Relaxed structures: Sr2AuZn4Al3

One point defect at a time was put into Sr2AuZn4Al3: Al vacancy (4-fold site); Sr vacancy. The perfect cell has 40 atoms. Its lattice was held, and the atoms relaxed.

Sr2AuZn4Al3 (P-4m2), relaxed in r2SCAN (our DFT code):
{"group": "P-4m2", "cell": {"a": 4.401, "c": 10.741}, "sites": [["Al", "1b", 0.5, 0.5, 0], ["Al", "2g", 0, 0.5, 0.6283], ["Au", "1a", 0, 0, 0], ["Sr", "2g", 0, 0.5, 0.2493], ["Zn", "1c", 0.5, 0.5, 0.5], ["Zn", "1d", 0, 0, 0.5], ["Zn", "2g", 0, 0.5, 0.8677]]}

Sr2AuZn4Al3 (P-4m2), relaxed in PBEsol (our DFT code):
{"group": "P-4m2", "cell": {"a": 4.314, "c": 10.876}, "sites": [["Al", "1b", 0.5, 0.5, 0], ["Al", "2g", 0, 0.5, 0.6287], ["Au", "1a", 0, 0, 0], ["Sr", "2g", 0, 0.5, 0.2498], ["Zn", "1c", 0.5, 0.5, 0.5], ["Zn", "1d", 0, 0, 0.5], ["Zn", "2g", 0, 0.5, 0.864]]}

Sr2AuZn4Al3 (P-4m2), relaxed in SG4 (VASP):
{"group": "P-4m2", "cell": {"a": 4.308, "c": 10.935}, "sites": [["Al", "1b", 0.5, 0.5, 0], ["Al", "2g", 0, 0.5, 0.629], ["Au", "1a", 0, 0, 0], ["Sr", "2g", 0, 0.5, 0.2498], ["Zn", "1c", 0.5, 0.5, 0.5], ["Zn", "1d", 0, 0, 0.5], ["Zn", "2g", 0, 0.5, 0.8639]]}

Sr2AuZn4Al3 (P-4m2), relaxed in r2SCAN+SOC (our DFT code):
{"group": "P-4m2", "cell": {"a": 4.396, "c": 10.738}, "sites": [["Al", "1b", 0.5, 0.5, 0], ["Al", "2g", 0, 0.5, 0.6284], ["Au", "1a", 0, 0, 0], ["Sr", "2g", 0, 0.5, 0.2489], ["Zn", "1c", 0.5, 0.5, 0.5], ["Zn", "1d", 0, 0, 0.5], ["Zn", "2g", 0, 0.5, 0.868]]}

A neutral Al vacancy (4-fold site) in Sr2AuZn4Al3 (P-4m2), 40-atom cell, relaxed in r2SCAN (our DFT code):
{"group": "I-4m2", "cell": {"a": 8.803, "c": 21.481}, "sites": [["Al", "2b", 0, 0, 0.5], ["Al", "4f", 0, 0.5, 0.5038], ["Al", "8i", 0, 0.2468, 0.1836], ["Al", "8i", 0, 0.2503, 0.687], ["Au", "8g", 0.2445, 0.2445, 0.5], ["Sr", "8i", 0, 0.249, 0.877], ["Sr", "8i", 0, 0.2495, 0.3751], ["Zn", "2c", 0, 0.5, 0.25], ["Zn", "2d", 0, 0.5, 0.75], ["Zn", "4e", 0, 0, 0.2493], ["Zn", "8h", 0.2478, 0.2522, 0.25], ["Zn", "8i", 0, 0.2484, 0.568], ["Zn", "8i", 0, 0.2523, 0.0609]]}

A neutral Al vacancy (4-fold site) in Sr2AuZn4Al3 (P-4m2), 40-atom cell, relaxed in PBEsol (our DFT code):
{"group": "I-4m2", "cell": {"a": 8.627, "c": 21.753}, "sites": [["Al", "2b", 0, 0, 0.5], ["Al", "4f", 0, 0.5, 0.5037], ["Al", "8i", 0, 0.2472, 0.1832], ["Al", "8i", 0, 0.2497, 0.6874], ["Au", "8g", 0.2416, 0.2416, 0.5], ["Sr", "8i", 0, 0.2497, 0.8761], ["Sr", "8i", 0, 0.2506, 0.3748], ["Zn", "2c", 0, 0.5, 0.25], ["Zn", "2d", 0, 0.5, 0.75], ["Zn", "4e", 0, 0, 0.2489], ["Zn", "8h", 0.2468, 0.2532, 0.25], ["Zn", "8i", 0, 0.2496, 0.571], ["Zn", "8i", 0, 0.2498, 0.0621]]}

A neutral Al vacancy (4-fold site) in Sr2AuZn4Al3 (P-4m2), 40-atom cell, relaxed in SG4 (VASP):
{"group": "I-4m2", "cell": {"a": 8.615, "c": 21.869}, "sites": [["Al", "2a", 0, 0, 0], ["Al", "4f", 0, 0.5, 0.0037], ["Al", "8i", 0, 0.2472, 0.6828], ["Al", "8i", 0, 0.2494, 0.1875], ["Au", "8g", 0.2401, 0.2401, 0], ["Sr", "8i", 0, 0.2505, 0.3757], ["Sr", "8i", 0, 0.2512, 0.8749], ["Zn", "2c", 0, 0.5, 0.25], ["Zn", "2d", 0, 0.5, 0.75], ["Zn", "4e", 0, 0, 0.2512], ["Zn", "8h", 0.2464, 0.2536, 0.75], ["Zn", "8i", 0, 0.2469, 0.5614], ["Zn", "8i", 0, 0.2498, 0.0715]]}

A neutral Al vacancy (4-fold site) in Sr2AuZn4Al3 (P-4m2), 40-atom cell, relaxed in r2SCAN+SOC (our DFT code):
{"group": "I-4m2", "cell": {"a": 8.792, "c": 21.476}, "sites": [["Al", "2b", 0, 0, 0.5], ["Al", "4f", 0, 0.5, 0.5038], ["Al", "8i", 0, 0.2467, 0.1834], ["Al", "8i", 0, 0.2502, 0.6871], ["Au", "8g", 0.2437, 0.2437, 0.5], ["Sr", "8i", 0, 0.249, 0.8772], ["Sr", "8i", 0, 0.2497, 0.3754], ["Zn", "2c", 0, 0.5, 0.25], ["Zn", "2d", 0, 0.5, 0.75], ["Zn", "4e", 0, 0, 0.2493], ["Zn", "8h", 0.2476, 0.2524, 0.25], ["Zn", "8i", 0, 0.2485, 0.5681], ["Zn", "8i", 0, 0.2511, 0.0604]]}

A neutral Sr vacancy in Sr2AuZn4Al3 (P-4m2), 40-atom cell, relaxed in r2SCAN (our DFT code):
39
Lattice="0 8.8028 0 -8.8028 0 0 4.4014 -4.4014 10.7405" pbc="T T T"
Au 0 0.201 0.013
Au 0 4.2 0.013
Al -6.966 2.201 0.077
Al -1.837 2.201 0.077
Zn -6.597 -0.011 1.427
Zn -2.205 -0.011 1.427
Zn -6.597 4.412 1.427
Zn -2.205 4.412 1.427
Sr -4.401 2.201 2.503
Sr 0 6.602 2.504
Sr -4.401 6.602 2.891
Al -6.698 0.103 4.003
Al -2.105 0.103 4.003
Al -6.698 4.299 4.003
Al -2.105 4.299 4.003
Zn -1.954 6.602 5.346
Zn 1.954 6.602 5.346
Zn 0 -0.28 5.42
Zn -4.401 0.241 5.35
Zn -6.331 2.201 5.419
Zn -2.471 2.201 5.419
Zn -4.401 4.16 5.35
Zn 0 4.681 5.42
Al 0 2.201 6.32
Al -4.401 -2.201 6.393
Al 0 -2.201 7.08
Al -4.401 2.201 7.061
Sr -2.203 -0.005 8.063
Sr 2.203 -0.005 8.063
Sr -2.203 4.406 8.063
Sr 2.203 4.406 8.063
Zn -4.401 -2.201 8.963
Zn 0 2.201 8.95
Zn -4.401 2.201 9.638
Zn 0 -2.201 9.696
Au 0 0.236 10.734
Al -1.961 2.201 10.718
Al 1.961 2.201 10.718
Au 0 4.166 10.734

A neutral Sr vacancy in Sr2AuZn4Al3 (P-4m2), 40-atom cell, relaxed in PBEsol (our DFT code):
39
Lattice="0 8.6275 0 -8.6275 0 0 4.3137 -4.3137 10.8763" pbc="T T T"
Al -6.765 2.157 0.04
Al -1.863 2.157 0.04
Au -4.314 4.502 0.009
Au -4.314 8.439 0.009
Zn -6.482 -0.001 1.474
Zn -2.145 -0.001 1.474
Zn -6.482 4.315 1.474
Zn -2.145 4.315 1.474
Sr -4.314 2.157 2.554
Sr 0 6.471 2.562
Sr -4.314 6.471 2.898
Al -6.578 0.109 4.022
Al -2.05 0.109 4.022
Al -6.578 4.205 4.022
Al -2.05 4.205 4.022
Zn -4.314 0.208 5.397
Zn -4.314 4.105 5.397
Zn -1.942 6.471 5.399
Zn 1.942 6.471 5.399
Zn 0 -0.224 5.506
Zn -6.257 2.157 5.498
Zn -2.37 2.157 5.498
Zn 0 4.538 5.506
Al -4.314 -2.157 6.519
Al 0 2.157 6.549
Al 0 -2.157 7.137
Al -4.314 2.157 7.109
Sr -2.157 -0.002 8.174
Sr 2.157 -0.002 8.174
Sr -2.157 4.315 8.174
Sr 2.157 4.315 8.174
Zn -4.314 -2.157 9.093
Zn 0 2.157 9.138
Zn 0 -2.157 9.735
Zn -4.314 2.157 9.671
Au -4.314 -4.146 10.863
Au -4.314 -0.168 10.863
Al -1.963 2.157 10.87
Al 1.963 2.157 10.87

A neutral Sr vacancy in Sr2AuZn4Al3 (P-4m2), 40-atom cell, relaxed in SG4 (VASP):
39
Lattice="0 8.6154 0 -8.6154 0 0 4.3077 -4.3077 10.9347" pbc="T T T"
Al -6.736 2.154 0.025
Al -1.88 2.154 0.025
Au -4.308 4.487 0.014
Al -6.276 6.462 0
Al -2.339 6.462 0
Au -4.308 8.436 0.014
Zn -6.48 0.007 1.485
Zn -2.136 0.007 1.485
Zn -6.48 4.3 1.485
Zn -2.136 4.3 1.485
Sr -4.308 2.154 2.579
Sr 0 6.462 2.586
Sr -4.308 6.462 2.907
Al -6.573 0.115 4.037
Al -2.042 0.115 4.037
Al -6.573 4.193 4.037
Al -2.042 4.193 4.037
Zn -4.308 0.201 5.422
Zn -4.308 4.107 5.422
Zn -1.948 6.462 5.424
Zn 1.948 6.462 5.424
Zn 0 -0.209 5.538
Zn -6.263 2.154 5.532
Zn -2.353 2.154 5.532
Zn 0 4.516 5.538
Al -4.308 -2.154 6.567
Al 0 2.154 6.618
Al -4.308 2.154 7.138
Al 0 -2.154 7.163
Sr -2.154 -0.001 8.217
Sr 2.154 -0.001 8.217
Sr -2.154 4.308 8.217
Sr 2.154 4.308 8.217
Zn -4.308 -2.154 9.149
Zn 0 2.154 9.21
Zn -4.308 2.154 9.712
Zn 0 -2.154 9.766
Au -4.308 -4.14 10.917
Au -4.308 -0.168 10.917

A neutral Sr vacancy in Sr2AuZn4Al3 (P-4m2), 40-atom cell, relaxed in r2SCAN+SOC (our DFT code):
39
Lattice="0 8.7923 0 -8.7923 0 0 4.3961 -4.3961 10.7378" pbc="T T T"
Au 0 0.198 0.009
Au 0 4.198 0.009
Al -6.983 2.198 0.09
Al -1.81 2.198 0.09
Zn -6.59 -0.013 1.422
Zn -2.203 -0.013 1.422
Zn -6.59 4.409 1.422
Zn -2.203 4.409 1.422
Sr -4.396 2.198 2.493
Sr 0 6.594 2.495
Sr -4.396 6.594 2.887
Al -6.694 0.104 3.998
Al -2.099 0.104 3.998
Al -6.694 4.292 3.998
Al -2.099 4.292 3.998
Zn -4.396 0.243 5.347
Zn -4.396 4.154 5.347
Zn -1.95 6.594 5.345
Zn 1.95 6.594 5.345
Zn 0 -0.283 5.42
Zn -6.321 2.198 5.417
Zn -2.471 2.198 5.417
Zn 0 4.679 5.42
Al 0 2.198 6.314
Al -4.396 -2.198 6.389
Al 0 -2.198 7.085
Al -4.396 2.198 7.062
Sr -2.2 -0.005 8.068
Sr 2.2 -0.005 8.068
Sr -2.2 4.401 8.068
Sr 2.2 4.401 8.068
Zn 0 2.198 8.945
Zn -4.396 -2.198 8.957
Zn -4.396 2.198 9.639
Zn 0 -2.198 9.709
Au 0 0.241 10.731
Al -1.948 2.198 10.715
Al 1.948 2.198 10.715
Au 0 4.155 10.731
